Relaxed structures: HgTe

In HgTe, one Te atom in 12 was replaced by Cl, As or I. All runs used one cell of 24 atoms, in which the atoms and the lattice relaxed.

HgTe (P3121), relaxed in PBEsol (Quantum ESPRESSO):
{"group": "P3_121", "cell": {"a": 4.511, "c": 10.183}, "sites": [["Hg", "3b", 0, 0.3494, "1/6"], ["Te", "3a", 0, 0.4552, "2/3"]]}

Cl substituting for Te in HgTe (P3121), 1 in 12, relaxed in PBEsol (Quantum ESPRESSO):
24
Lattice="8.9714 0 0 -4.4857 7.6546 -0.02 0 -0.0283 10.3026" pbc="T T T"
Hg 3.017 5.178 0
Hg 5.335 1.199 0.084
Hg 0.917 1.654 0.053
Hg -1.511 4.902 0.102
Te 3.284 2.075 1.656
Te -1.271 2.171 1.72
Te 0.995 5.895 1.736
Te -3.492 6.063 1.656
Hg 2.87 -0.009 3.434
Hg 7.471 -0.009 3.434
Hg 5.236 3.888 3.362
Hg 0.75 3.748 3.487
Te 5.481 1.74 5.112
Te 3.214 5.464 5.128
Te 0.994 1.572 5.192
Te -1.201 5.561 5.192
Hg 2.974 2.734 6.746
Hg 7.503 2.458 6.849
Hg 5.402 5.981 6.795
Hg 0.849 6.437 6.764
Te 0.251 3.845 8.513
Cl 2.017 -0.024 8.586
Te 6.981 -0.024 8.586
Te 4.737 3.762 8.639

As substituting for Te in HgTe (P3121), 1 in 12, relaxed in PBEsol (Quantum ESPRESSO):
24
Lattice="9.0326 0 0 -4.5163 7.7708 0.0111 0 0.014 10.043" pbc="T T T"
Hg 5.324 1.423 0.005
Hg 3.051 5.233 0.019
Te -1.174 2.118 1.642
Te -3.471 6.028 1.65
Te 3.268 2.139 1.661
Te 1.014 6.023 1.673
Hg 2.897 0.005 3.348
Hg 7.468 0.005 3.348
Hg 5.154 3.884 3.333
Hg 0.638 3.896 3.373
Te 5.53 1.757 5.033
Te -1.249 5.641 5.046
Te 1.045 1.752 5.057
Te 3.342 5.662 5.064
Hg -1.465 2.548 6.687
Hg 0.808 6.357 6.702
Hg -3.737 6.59 6.784
Hg 3.098 2.22 6.881
As 2.382 0.012 8.369
Te 6.96 0.012 8.369
Te 0.201 3.897 8.391
Te 4.718 3.897 8.358
Hg -1.418 5.574 9.869
Hg 0.779 1.204 9.965

I substituting for Te in HgTe (P3121), 1 in 12, relaxed in PBEsol (Quantum ESPRESSO):
24
Lattice="8.9243 0 0 -4.4622 7.7693 0.0114 0 0.0106 10.3639" pbc="T T T"
Hg 5.284 1.209 0.064
Hg 0.92 1.853 0.134
Hg -1.535 4.942 0.119
Te 3.301 2.111 1.724
Te 0.97 5.985 1.727
Te 7.601 2.208 1.75
Te -3.499 6.096 1.765
Hg 2.777 0.004 3.455
Hg 7.537 0.004 3.455
Hg 0.745 3.838 3.454
Hg 5.207 3.938 3.467
Te 0.964 1.681 5.155
Te 5.432 1.791 5.194
Te 3.139 5.568 5.17
Te -1.161 5.665 5.197
Hg 2.928 2.834 6.801
Hg 5.382 5.924 6.786
Hg 7.452 2.515 6.923
Hg 0.821 6.568 6.856
Te 0.253 3.938 8.549
I 2.237 0.009 8.637
Te 6.935 0.009 8.637
Te 4.715 3.849 8.736
Hg 2.99 5.272 10.362
